Relaxed structures: V5Al4

In V5Al4, one V atom in 15 (next to 6 Al and 6 V) was replaced by Ti, Nb or Ta. All runs used one cell of 27 atoms, in which the atoms and the lattice relaxed.

V5Al4 (I4/mmm), relaxed in r2SCAN+SOC:
{"group": "I4/mmm", "cell": {"a": 8.672, "c": 3.375}, "sites": [["Al", "8i", 0, 0.3218, 0], ["V", "2a", 0, 0, 0], ["V", "8h", 0.1715, 0.1715, 0.5]]}

V5Al4 (I4/mmm), relaxed in HSE06:
{"group": "I4/mmm", "cell": {"a": 8.632, "c": 3.38}, "sites": [["Al", "8i", 0, 0.3194, 0], ["V", "2a", 0, 0, 0], ["V", "8h", 0.172, 0.172, 0.5]]}

V5Al4 (I4/mmm), relaxed in HISS:
{"group": "I4/mmm", "cell": {"a": 8.573, "c": 3.393}, "sites": [["Al", "8i", 0, 0.3194, 0], ["V", "2a", 0, 0, 0], ["V", "8h", 0.172, 0.172, 0.5]]}

Ti substituting for V (next to 6 Al and 6 V) in V5Al4 (I4/mmm), 1 in 15, relaxed in r2SCAN:
{"group": "Fmm2", "cell": {"a": 10.184, "b": 12.29, "c": 12.291}, "sites": [["Al", "8c", 0, 0.1604, 0.8275], ["Al", "8c", 0, 0.1614, 0.5061], ["Al", "16e", 0.1657, 0.1617, 0.3274], ["Al", "16e", 0.1695, 0.1625, 0.0059], ["Ti", "4a", 0, 0, 0.9976], ["V", "4a", 0, 0, 0.338], ["V", "4a", 0, 0, 0.6671], ["V", "8c", 0, 0.1726, 0.1666], ["V", "8d", 0.1657, 0, 0.4947], ["V", "8d", 0.17, 0, 0.8346], ["V", "8d", 0.1717, 0, 0.1683], ["V", "16e", 0.1661, 0.1714, 0.6671]]}

Ti substituting for V (next to 6 Al and 6 V) in V5Al4 (I4/mmm), 1 in 15, relaxed in PBEsol:
{"group": "Fmm2", "cell": {"a": 10.083, "b": 12.274, "c": 12.266}, "sites": [["Al", "8c", 0, 0.1597, 0.1729], ["Al", "8c", 0, 0.1608, 0.4933], ["Al", "16e", 0.1656, 0.1612, 0.6731], ["Al", "16e", 0.1696, 0.1619, 0.9936], ["Ti", "4a", 0, 0, 0.0023], ["V", "4a", 0, 0, 0.3329], ["V", "4a", 0, 0, 0.6621], ["V", "8c", 0, 0.1727, 0.8335], ["V", "8d", 0.1655, 0, 0.5053], ["V", "8d", 0.1701, 0, 0.1655], ["V", "8d", 0.172, 0, 0.8318], ["V", "16e", 0.1661, 0.1714, 0.3328]]}

Ti substituting for V (next to 6 Al and 6 V) in V5Al4 (I4/mmm), 1 in 15, relaxed in r2SCAN+SOC:
{"group": "Fmm2", "cell": {"a": 10.187, "b": 12.293, "c": 12.285}, "sites": [["Al", "8c", 0, 0.1604, 0.1725], ["Al", "8c", 0, 0.1614, 0.494], ["Al", "16e", 0.1657, 0.1617, 0.6726], ["Al", "16e", 0.1695, 0.1625, 0.9941], ["Ti", "4a", 0, 0, 0.0023], ["V", "4a", 0, 0, 0.3328], ["V", "4a", 0, 0, 0.6621], ["V", "8c", 0, 0.1728, 0.8334], ["V", "8d", 0.1657, 0, 0.5053], ["V", "8d", 0.1701, 0, 0.1653], ["V", "8d", 0.1717, 0, 0.8317], ["V", "16e", 0.1661, 0.1716, 0.3329]]}

Ti substituting for V (next to 6 Al and 6 V) in V5Al4 (I4/mmm), 1 in 15, relaxed in HSE06:
{"group": "Fmm2", "cell": {"a": 10.212, "b": 12.22, "c": 12.238}, "sites": [["Al", "8c", 0, 0.1593, 0.8261], ["Al", "8c", 0, 0.1602, 0.5073], ["Al", "16e", 0.1655, 0.1606, 0.3262], ["Al", "16e", 0.1695, 0.1615, 0.0073], ["Ti", "4a", 0, 0, 0.997], ["V", "4a", 0, 0, 0.3391], ["V", "4a", 0, 0, 0.6666], ["V", "8c", 0, 0.173, 0.1666], ["V", "8d", 0.1659, 0, 0.4942], ["V", "8d", 0.1704, 0, 0.8346], ["V", "8d", 0.172, 0, 0.1686], ["V", "16e", 0.1662, 0.1718, 0.6672]]}

Ti substituting for V (next to 6 Al and 6 V) in V5Al4 (I4/mmm), 1 in 15, relaxed in HISS:
{"group": "Fmm2", "cell": {"a": 10.271, "b": 12.104, "c": 12.179}, "sites": [["Al", "8c", 0, 0.1596, 0.8257], ["Al", "8c", 0, 0.1604, 0.5074], ["Al", "16e", 0.1655, 0.1608, 0.3261], ["Al", "16e", 0.1692, 0.1615, 0.0075], ["Ti", "4a", 0, 0, 0.9959], ["V", "4a", 0, 0, 0.3394], ["V", "4a", 0, 0, 0.6658], ["V", "8c", 0, 0.1728, 0.1669], ["V", "8d", 0.166, 0, 0.4941], ["V", "8d", 0.1706, 0, 0.835], ["V", "8d", 0.1715, 0, 0.1691], ["V", "16e", 0.1663, 0.1719, 0.667]]}

Nb substituting for V (next to 6 Al and 6 V) in V5Al4 (I4/mmm), 1 in 15, relaxed in r2SCAN:
{"group": "Fmm2", "cell": {"a": 10.203, "b": 12.331, "c": 12.294}, "sites": [["Al", "8c", 0, 0.1604, 0.4937], ["Al", "8c", 0, 0.1613, 0.1731], ["Al", "16e", 0.1657, 0.1615, 0.6729], ["Al", "16e", 0.1709, 0.1636, 0.9939], ["Nb", "4a", 0, 0, 0.0016], ["V", "4a", 0, 0, 0.333], ["V", "4a", 0, 0, 0.662], ["V", "8c", 0, 0.1733, 0.8339], ["V", "8d", 0.1661, 0, 0.5053], ["V", "8d", 0.1694, 0, 0.1651], ["V", "8d", 0.1713, 0, 0.8314], ["V", "16e", 0.1661, 0.1714, 0.3328]]}

Nb substituting for V (next to 6 Al and 6 V) in V5Al4 (I4/mmm), 1 in 15, relaxed in PBEsol:
{"group": "Fmm2", "cell": {"a": 10.109, "b": 12.31, "c": 12.266}, "sites": [["Al", "8c", 0, 0.1599, 0.4931], ["Al", "8c", 0, 0.1606, 0.1735], ["Al", "16e", 0.1655, 0.1609, 0.6735], ["Al", "16e", 0.1712, 0.1631, 0.9934], ["Nb", "4a", 0, 0, 0.0014], ["V", "4a", 0, 0, 0.3329], ["V", "4a", 0, 0, 0.6619], ["V", "8c", 0, 0.1734, 0.8341], ["V", "8d", 0.166, 0, 0.5055], ["V", "8d", 0.1693, 0, 0.165], ["V", "8d", 0.1716, 0, 0.8316], ["V", "16e", 0.166, 0.1714, 0.3327]]}

Nb substituting for V (next to 6 Al and 6 V) in V5Al4 (I4/mmm), 1 in 15, relaxed in r2SCAN+SOC:
{"group": "Fmm2", "cell": {"a": 10.203, "b": 12.332, "c": 12.295}, "sites": [["Al", "8c", 0, 0.1604, 0.4937], ["Al", "8c", 0, 0.1613, 0.1731], ["Al", "16e", 0.1656, 0.1615, 0.6729], ["Al", "16e", 0.1709, 0.1636, 0.9939], ["Nb", "4a", 0, 0, 0.0017], ["V", "4a", 0, 0, 0.333], ["V", "4a", 0, 0, 0.6618], ["V", "8c", 0, 0.1734, 0.8339], ["V", "8d", 0.1661, 0, 0.5054], ["V", "8d", 0.1695, 0, 0.165], ["V", "8d", 0.1713, 0, 0.8313], ["V", "16e", 0.1661, 0.1715, 0.3328]]}

Nb substituting for V (next to 6 Al and 6 V) in V5Al4 (I4/mmm), 1 in 15, relaxed in HSE06:
{"group": "Fmm2", "cell": {"a": 10.213, "b": 12.284, "c": 12.245}, "sites": [["Al", "8c", 0, 0.1589, 0.4923], ["Al", "8c", 0, 0.16, 0.1745], ["Al", "16e", 0.1654, 0.1604, 0.6742], ["Al", "16e", 0.1709, 0.1624, 0.9924], ["Nb", "4a", 0, 0, 0.0023], ["V", "4a", 0, 0, 0.3334], ["V", "4a", 0, 0, 0.6608], ["V", "8c", 0, 0.1739, 0.8339], ["V", "8d", 0.1664, 0, 0.5061], ["V", "8d", 0.17, 0, 0.1656], ["V", "8d", 0.1714, 0, 0.831], ["V", "16e", 0.1661, 0.1721, 0.3326]]}

Nb substituting for V (next to 6 Al and 6 V) in V5Al4 (I4/mmm), 1 in 15, relaxed in HISS:
{"group": "Fmm2", "cell": {"a": 10.26, "b": 12.198, "c": 12.169}, "sites": [["Al", "8c", 0, 0.1589, 0.4925], ["Al", "8c", 0, 0.1603, 0.1745], ["Al", "16e", 0.1657, 0.1604, 0.6742], ["Al", "16e", 0.1708, 0.1624, 0.9923], ["Nb", "4a", 0, 0, 0.0024], ["V", "4a", 0, 0, 0.3337], ["V", "4a", 0, 0, 0.6605], ["V", "8c", 0, 0.174, 0.8338], ["V", "8d", 0.1667, 0, 0.5061], ["V", "8d", 0.1699, 0, 0.1661], ["V", "8d", 0.1715, 0, 0.8305], ["V", "16e", 0.166, 0.1724, 0.3326]]}

Ta substituting for V (next to 6 Al and 6 V) in V5Al4 (I4/mmm), 1 in 15, relaxed in r2SCAN:
{"group": "Fmm2", "cell": {"a": 10.205, "b": 12.325, "c": 12.292}, "sites": [["Al", "8c", 0, 0.1605, 0.4939], ["Al", "8c", 0, 0.1607, 0.1727], ["Al", "16e", 0.1655, 0.1616, 0.6731], ["Al", "16e", 0.1711, 0.1636, 0.9939], ["Ta", "4a", 0, 0, 0.0006], ["V", "4a", 0, 0, 0.3334], ["V", "4a", 0, 0, 0.6617], ["V", "8c", 0, 0.1727, 0.8345], ["V", "8d", 0.1663, 0, 0.5054], ["V", "8d", 0.1694, 0, 0.165], ["V", "8d", 0.1717, 0, 0.8314], ["V", "16e", 0.1658, 0.1715, 0.3327]]}

Ta substituting for V (next to 6 Al and 6 V) in V5Al4 (I4/mmm), 1 in 15, relaxed in PBEsol:
{"group": "Fmm2", "cell": {"a": 10.113, "b": 12.307, "c": 12.264}, "sites": [["Al", "8c", 0, 0.16, 0.4933], ["Al", "8c", 0, 0.16, 0.1731], ["Al", "16e", 0.1653, 0.161, 0.6737], ["Al", "16e", 0.1715, 0.1631, 0.9934], ["Ta", "4a", 0, 0, 0.0001], ["V", "4a", 0, 0, 0.3332], ["V", "4a", 0, 0, 0.6616], ["V", "8c", 0, 0.1728, 0.8347], ["V", "8d", 0.166, 0, 0.5056], ["V", "8d", 0.1694, 0, 0.165], ["V", "8d", 0.1724, 0, 0.8316], ["V", "16e", 0.1657, 0.1716, 0.3326]]}

Ta substituting for V (next to 6 Al and 6 V) in V5Al4 (I4/mmm), 1 in 15, relaxed in r2SCAN+SOC:
{"group": "Fmm2", "cell": {"a": 10.206, "b": 12.324, "c": 12.291}, "sites": [["Al", "8c", 0, 0.1605, 0.4939], ["Al", "8c", 0, 0.1607, 0.1727], ["Al", "16e", 0.1655, 0.1615, 0.6731], ["Al", "16e", 0.1711, 0.1635, 0.9939], ["Ta", "4a", 0, 0, 0.0006], ["V", "4a", 0, 0, 0.3334], ["V", "4a", 0, 0, 0.6616], ["V", "8c", 0, 0.1727, 0.8345], ["V", "8d", 0.1663, 0, 0.5055], ["V", "8d", 0.1694, 0, 0.1649], ["V", "8d", 0.1717, 0, 0.8314], ["V", "16e", 0.1658, 0.1716, 0.3327]]}

Ta substituting for V (next to 6 Al and 6 V) in V5Al4 (I4/mmm), 1 in 15, relaxed in HSE06:
{"group": "Fmm2", "cell": {"a": 10.219, "b": 12.278, "c": 12.246}, "sites": [["Al", "8c", 0, 0.159, 0.4924], ["Al", "8c", 0, 0.1595, 0.1741], ["Al", "16e", 0.1652, 0.1604, 0.6744], ["Al", "16e", 0.1714, 0.1626, 0.9923], ["Ta", "4a", 0, 0, 0.0011], ["V", "4a", 0, 0, 0.3338], ["V", "4a", 0, 0, 0.6603], ["V", "8c", 0, 0.1733, 0.8346], ["V", "8d", 0.1665, 0, 0.5063], ["V", "8d", 0.1699, 0, 0.1656], ["V", "8d", 0.172, 0, 0.8311], ["V", "16e", 0.1659, 0.1722, 0.3324]]}

Ta substituting for V (next to 6 Al and 6 V) in V5Al4 (I4/mmm), 1 in 15, relaxed in HISS:
{"group": "Fmm2", "cell": {"a": 10.262, "b": 12.197, "c": 12.168}, "sites": [["Al", "8c", 0, 0.1588, 0.4926], ["Al", "8c", 0, 0.16, 0.1742], ["Al", "16e", 0.1656, 0.1603, 0.6743], ["Al", "16e", 0.1711, 0.1626, 0.9922], ["Ta", "4a", 0, 0, 0.0013], ["V", "4a", 0, 0, 0.3341], ["V", "4a", 0, 0, 0.66], ["V", "8c", 0, 0.1734, 0.8345], ["V", "8d", 0.1671, 0, 0.5063], ["V", "8d", 0.1695, 0, 0.166], ["V", "8d", 0.1719, 0, 0.8307], ["V", "16e", 0.1658, 0.1725, 0.3325]]}
